Crystal record: KO3 (P21)

KO3 was derived from RbO3 (P21) by replacing Rb by K.

Method
Structure relaxed by r2SCAN in our DFT code. Relaxed separately: the hybrid HSE06 (our DFT code), PBEsol (our DFT code) and the machine-learned potential MACE-MPA-0.

Computing times, on virtual CPUs of a shared AMD EPYC server
Method | k-points | One run
r2SCAN (our DFT code) | 9×7×7 | 1.8 min on 1 CPU
PBEsol (our DFT code) | 9×7×7 | 68 s on 1 CPU
MS1 (VASP) | 9×7×7 | not given
r2SCAN+rVV10 (our DFT code) | 9×7×7 | 56 s on 1 CPU
HSE12 (our DFT code) | 9×7×7 | 95 s on 6 CPUs
HSE06 (our DFT code) | 9×7×7 | 78 s on 6 CPUs
MACE-MPA-0 | n/a | under 1 s on 1 CPU
One run is the wall time to compute the 8-atom cell from scratch, at fixed geometry with those k-points, plus any analysis of its bands, orbitals and charges, which differs between methods.

Properties
Property | Method and value
Formation energy (eV/atom) | r2SCAN gives −0.585, HSE06 gives −0.375, PBEsol gives −0.638, MACE-MPA-0 gives −0.818
Volume per atom (Å³) | r2SCAN gives 14.97, HSE06 gives 15.96, PBEsol gives 15.32, MACE-MPA-0 gives 18.42
Bulk modulus (GPa) | MACE-MPA-0 gives 16
Highest TO phonon at Γ (cm⁻¹) | r2SCAN gives 1083, HSE06 gives 1143, PBEsol gives 1068, MACE-MPA-0 gives 977

It has no band gap in r2SCAN. It has none in HSE12 or HSE06 either. Local-orbital LDA in the program CP2K disagrees on the volume per atom, giving 13.62 Å³.

Experiment
A sample of this composition has been made, with a cell that fits I4/mcm (Schnick et al., 1985).

Stability
At 0 K, r2SCAN finds no imaginary vibration at the zone centre, though PBEsol finds it unstable, with imaginary vibration at the zone centre (down to 33i cm⁻¹).

Structure
data_KO3
_symmetry_space_group_name_H-M 'P21'
_symmetry_Int_Tables_number 4
_cell_length_a 4.205
_cell_length_b 5.279
_cell_length_c 5.481
_cell_angle_alpha 90
_cell_angle_beta 100.08
_cell_angle_gamma 90
loop_
_atom_site_label
_atom_site_fract_x
_atom_site_fract_y
_atom_site_fract_z
O1 0.234 0.0021 0.3527
O2 0.5223 0.1751 0.089
O3 0.5296 0.0301 0.29
K1 0.0554 0.5076 0.2298

K has 8 O at 2.77 to 2.89 Å.